Relaxed structures: Ta3MoN2

In Ta3MoN2, every Mo atom was replaced by Ti, V or Nb. Each began in the structure of Ta3MoN2, and the atoms and the lattice relaxed within its symmetry.

Ta3MoN2 (P3m1), relaxed in optPBE-vdW (VASP):
{"group": "P3m1", "cell": {"a": 3.098, "c": 9.668}, "sites": [["Mo", "1a", 0, 0, 0.8733], ["N", "1b", "1/3", "2/3", 0.5011], ["N", "1b", "1/3", "2/3", 0.9975], ["Ta", "1a", 0, 0, 0.3711], ["Ta", "1c", "2/3", "1/3", 0.1252], ["Ta", "1c", "2/3", "1/3", 0.6319]]}

Ta3TiN2 (P3m1), relaxed in optPBE-vdW (VASP):
{"group": "P3m1", "cell": {"a": 3.078, "c": 9.773}, "sites": [["N", "1b", "1/3", "2/3", 0.5011], ["N", "1b", "1/3", "2/3", 0.9946], ["Ta", "1a", 0, 0, 0.371], ["Ta", "1c", "2/3", "1/3", 0.1258], ["Ta", "1c", "2/3", "1/3", 0.6325], ["Ti", "1a", 0, 0, 0.8751]]}

Ta3TiN2 (P3m1), relaxed in r2SCAN (our DFT code):
{"group": "P3m1", "cell": {"a": 3.048, "c": 9.747}, "sites": [["N", "1b", "1/3", "2/3", 0.501], ["N", "1b", "1/3", "2/3", 0.9949], ["Ta", "1a", 0, 0, 0.371], ["Ta", "1c", "2/3", "1/3", 0.1256], ["Ta", "1c", "2/3", "1/3", 0.6324], ["Ti", "1a", 0, 0, 0.8751]]}

Ta3TiN2 (P3m1), relaxed in AM05 (SIESTA):
{"group": "P3m1", "cell": {"a": 3.045, "c": 9.621}, "sites": [["N", "1b", "1/3", "2/3", 0.5011], ["N", "1b", "1/3", "2/3", 0.9948], ["Ta", "1a", 0, 0, 0.3724], ["Ta", "1c", "2/3", "1/3", 0.1253], ["Ta", "1c", "2/3", "1/3", 0.6305], ["Ti", "1a", 0, 0, 0.8759]]}

Ta3VN2 (P3m1), relaxed in optPBE-vdW (VASP):
{"group": "P3m1", "cell": {"a": 3.062, "c": 9.588}, "sites": [["N", "1b", "1/3", "2/3", 0.505], ["N", "1b", "1/3", "2/3", 0.9872], ["Ta", "1a", 0, 0, 0.3716], ["Ta", "1c", "2/3", "1/3", 0.1197], ["Ta", "1c", "2/3", "1/3", 0.6392], ["V", "1a", 0, 0, 0.8773]]}

Ta3VN2 (P3m1), relaxed in r2SCAN (our DFT code):
{"group": "P3m1", "cell": {"a": 3.031, "c": 9.56}, "sites": [["N", "1b", "1/3", "2/3", 0.505], ["N", "1b", "1/3", "2/3", 0.9874], ["Ta", "1a", 0, 0, 0.3716], ["Ta", "1c", "2/3", "1/3", 0.1194], ["Ta", "1c", "2/3", "1/3", 0.6392], ["V", "1a", 0, 0, 0.8775]]}

Ta3VN2 (P3m1), relaxed in AM05 (SIESTA):
{"group": "P3m1", "cell": {"a": 3.031, "c": 9.418}, "sites": [["N", "1b", "1/3", "2/3", 0.505], ["N", "1b", "1/3", "2/3", 0.987], ["Ta", "1a", 0, 0, 0.3735], ["Ta", "1c", "2/3", "1/3", 0.1189], ["Ta", "1c", "2/3", "1/3", 0.637], ["V", "1a", 0, 0, 0.8785]]}

Ta3NbN2 (P3m1), relaxed in optPBE-vdW (VASP):
{"group": "P3m1", "cell": {"a": 3.115, "c": 9.788}, "sites": [["N", "1b", "1/3", "2/3", 0.0019], ["N", "1b", "1/3", "2/3", 0.499], ["Nb", "1a", 0, 0, 0.8731], ["Ta", "1a", 0, 0, 0.371], ["Ta", "1c", "2/3", "1/3", 0.1278], ["Ta", "1c", "2/3", "1/3", 0.6272]]}

Ta3NbN2 (P3m1), relaxed in r2SCAN (our DFT code):
{"group": "P3m1", "cell": {"a": 3.086, "c": 9.769}, "sites": [["N", "1b", "1/3", "2/3", 0.0028], ["N", "1b", "1/3", "2/3", 0.4987], ["Nb", "1a", 0, 0, 0.8728], ["Ta", "1a", 0, 0, 0.3711], ["Ta", "1c", "2/3", "1/3", 0.1281], ["Ta", "1c", "2/3", "1/3", 0.6264]]}

Ta3NbN2 (P3m1), relaxed in AM05 (SIESTA):
{"group": "P3m1", "cell": {"a": 3.086, "c": 9.615}, "sites": [["N", "1b", "1/3", "2/3", 0.0022], ["N", "1b", "1/3", "2/3", 0.499], ["Nb", "1a", 0, 0, 0.8743], ["Ta", "1a", 0, 0, 0.3726], ["Ta", "1c", "2/3", "1/3", 0.1265], ["Ta", "1c", "2/3", "1/3", 0.6254]]}
